Tetragonal Na6Cr2O8BrCl from first principles

This crystal was derived from Ag3CrO4Cl (P4/nmm) by replacing 50% of the Cl by Br in an ordered pattern, then replacing Ag by Na.

Method
The geometry is from LDA (Quantum ESPRESSO, 50 Ry cutoff) under symmetry constraints. Values from the machine-learned potential PET-OMat-S and PBE (VASP) follow a separate relaxation.

Computing times, on virtual CPUs of a shared server
Method | k-points | One run
LDA (Quantum ESPRESSO) | 5×5×6 | 3.4 min on 8 CPUs
PBE (VASP) | 5×5×6 | not given
PET-OMat-S | n/a | under 1 s on 1 CPU
One run is the wall time to compute the 18-atom cell from scratch, at fixed geometry with those k-points, plus any analysis of its bands, orbitals and charges, which differs between methods.

The properties listed below are for a state with no moment on Cr. The formation energy's elemental references include the Br2 molecule.

Structure
The crystal is tetragonal (P4mm). Its primitive cell in POSCAR format:
Na6Cr2O8BrCl
1.0
7.2427 0 0
0 0 -7.2427
0 5.1868 0
O Br Cl Cr Na
8 1 1 2 6
Direct
0.5 0.317 0.1892
0.183 0 0.1892
0.5 0.683 0.1892
0.817 0 0.1892
0.6819 0.5 0.8124
0 0.1819 0.8124
0 0.8181 0.8124
0.3181 0.5 0.8124
0 0.5 0.3456
0.5 0 0.6415
0.5 0.5 0.0017
0 0 0.0017
0.5 0 0.1253
0.7457 0.2457 0.5052
0.7457 0.7543 0.5052
0 0.5 0.8569
0.2543 0.7543 0.5052
0.2543 0.2457 0.5052

Properties
Property | LDA | PET-OMat-S | PBE
Band gap (eV) | 2.74 | n/a | 2.74
Formation energy (eV/atom) | −2.080 | n/a | −1.905
Volume per atom (Å³) | 15.12 | 16.88 | 16.91
Bulk modulus (GPa) | n/a | 31 | n/a
Harmonic-mean electron mass (m_e) | 2.371 | n/a | n/a

In LDA the gap is indirect; the valence edge is mainly O p; the conduction edge is mainly Cr d and O p.

Stability
At 0 K, PET-OMat-S finds no imaginary vibration in a supercell of 36 atoms.